Relaxed structures: V2P

In V2P, one V atom in 16 (13-fold site) was replaced by Mo or Hf. All runs used one cell of 24 atoms, in which the atoms and the lattice relaxed.

Mo substituting for V (13-fold site) in V2P (Pnma), 1 in 16, relaxed in r2SCAN:
24
Lattice="0 -6.5307 0 6.1653 -3.2653 -0.0078 -0.0094 3.2653 7.5278" pbc="T T T"
V 3.935 -5.714 0.445
V 3.936 -2.449 0.425
P 1.549 -5.714 1.082
P 1.554 -2.449 1.058
V 5.917 -7.349 1.251
V 5.917 -4.08 1.251
V 2.83 -4.074 2.491
V 2.83 -0.824 2.491
P 4.654 -5.714 2.687
P 4.631 -2.449 2.668
V 0.859 -2.449 3.312
V 0.85 0.816 3.329
V 5.303 -7.377 4.194
V 5.303 -4.051 4.194
P 1.495 -4.057 4.835
P 1.495 -0.841 4.835
Mo 3.315 -5.714 5.007
V 3.33 -2.449 5.016
V 0.233 -2.449 6.271
V 0.266 0.816 6.283
P 4.62 -4.062 6.469
P 4.62 -0.836 6.469
V 2.214 -4.066 7.088
V 2.214 -0.832 7.088

Mo substituting for V (13-fold site) in V2P (Pnma), 1 in 16, relaxed in PBEsol:
24
Lattice="0 -6.4629 0 6.152 -3.2314 -0.0068 -0.0083 3.2314 7.4875" pbc="T T T"
V 3.927 -5.655 0.446
V 3.928 -2.424 0.424
P 1.549 -5.655 1.078
P 1.556 -2.424 1.054
V 5.912 -7.272 1.238
V 5.912 -4.038 1.238
V 2.828 -4.034 2.486
V 2.828 -0.813 2.486
P 4.645 -5.655 2.673
P 4.625 -2.424 2.65
V 0.854 -2.424 3.29
V 0.849 0.808 3.309
V 5.293 -7.301 4.175
V 5.293 -4.009 4.175
P 1.487 -4.013 4.813
P 1.487 -0.834 4.813
Mo 3.303 -5.655 4.975
V 3.314 -2.424 4.981
V 0.227 -2.424 6.247
V 0.265 0.808 6.257
P 4.61 -4.019 6.433
P 4.61 -0.829 6.433
V 2.213 -4.023 7.047
V 2.213 -0.824 7.047

Mo substituting for V (13-fold site) in V2P (Pnma), 1 in 16, relaxed in HSE06:
24
Lattice="0 -6.4961 0 6.1039 -3.248 -0.0105 -0.0127 3.248 7.4927" pbc="T T T"
V 3.892 -5.684 0.444
V 3.893 -2.436 0.415
P 1.529 -2.436 1.05
P 1.525 -5.684 1.08
V 5.842 -7.31 1.254
V 5.842 -4.058 1.254
V 2.791 -4.047 2.468
V 2.791 -0.825 2.468
P 4.576 -2.436 2.647
P 4.605 -5.684 2.683
V 0.857 -2.436 3.296
V 0.835 0.812 3.315
V 5.254 -7.353 4.172
V 5.254 -4.015 4.172
P 1.484 -4.033 4.813
P 1.484 -0.839 4.813
Mo 3.29 -5.684 4.981
V 3.319 -2.436 4.997
V 0.235 -2.436 6.227
V 0.272 0.812 6.252
P 4.574 -4.037 6.436
P 4.574 -0.835 6.436
V 2.188 -4.041 7.058
V 2.188 -0.831 7.058

Hf substituting for V (13-fold site) in V2P (Pnma), 1 in 16, relaxed in r2SCAN:
24
Lattice="0 -6.59 0 6.1924 -3.295 0.0065 0.0078 3.295 7.5556" pbc="T T T"
V 3.958 -2.471 0.437
V 3.947 -5.766 0.468
P 1.563 -2.471 1.046
P 1.555 -5.766 1.093
V 5.942 -7.41 1.275
V 5.942 -4.122 1.275
V 2.835 -4.099 2.5
V 2.835 -0.843 2.5
P 4.683 -5.766 2.707
P 4.649 -2.471 2.67
V 0.855 -2.471 3.311
V 0.854 0.824 3.339
V 5.355 -7.483 4.208
V 5.355 -4.049 4.208
P 1.486 -4.075 4.867
P 1.486 -0.868 4.867
Hf 3.361 -5.766 5.037
V 3.361 -2.471 5.05
V 0.255 -2.471 6.301
V 0.275 0.824 6.291
P 4.678 -4.082 6.518
P 4.678 -0.86 6.518
V 2.248 -4.075 7.128
V 2.248 -0.867 7.128

Hf substituting for V (13-fold site) in V2P (Pnma), 1 in 16, relaxed in PBEsol:
24
Lattice="0 -6.5181 0 6.1773 -3.2591 0.0078 0.0095 3.2591 7.5175" pbc="T T T"
V 3.95 -2.444 0.44
V 3.937 -5.703 0.471
P 1.566 -2.444 1.04
P 1.555 -5.703 1.091
V 5.938 -7.328 1.264
V 5.938 -4.078 1.264
V 2.833 -4.054 2.49
V 2.833 -0.835 2.49
P 4.677 -5.703 2.692
P 4.644 -2.444 2.659
V 0.855 -2.444 3.288
V 0.854 0.815 3.323
V 5.34 -7.397 4.192
V 5.34 -4.01 4.192
P 1.477 -4.026 4.844
P 1.477 -0.862 4.844
Hf 3.347 -5.703 5.013
V 3.341 -2.444 5.019
V 0.243 -2.444 6.272
V 0.276 0.815 6.267
P 4.666 -4.034 6.487
P 4.666 -0.854 6.487
V 2.245 -4.029 7.088
V 2.245 -0.86 7.088

Hf substituting for V (13-fold site) in V2P (Pnma), 1 in 16, relaxed in HSE06:
24
Lattice="0 -6.5635 0 6.133 -3.2818 0.0057 0.0068 3.2818 7.5198" pbc="T T T"
V 3.919 -2.461 0.427
V 3.907 -5.743 0.461
P 1.544 -2.461 1.046
P 1.536 -5.743 1.088
V 5.868 -7.381 1.276
V 5.868 -4.105 1.276
V 2.796 -4.086 2.485
V 2.796 -0.836 2.485
P 4.596 -2.461 2.65
P 4.632 -5.743 2.692
V 0.842 -2.461 3.299
V 0.84 0.82 3.324
V 5.307 -7.461 4.184
V 5.307 -4.025 4.184
P 1.472 -4.056 4.848
P 1.472 -0.867 4.848
Hf 3.337 -5.743 5.008
V 3.351 -2.461 5.034
V 0.269 -2.461 6.27
V 0.282 0.82 6.256
P 4.641 -4.065 6.484
P 4.641 -0.857 6.484
V 2.229 -4.059 7.098
V 2.229 -0.863 7.098
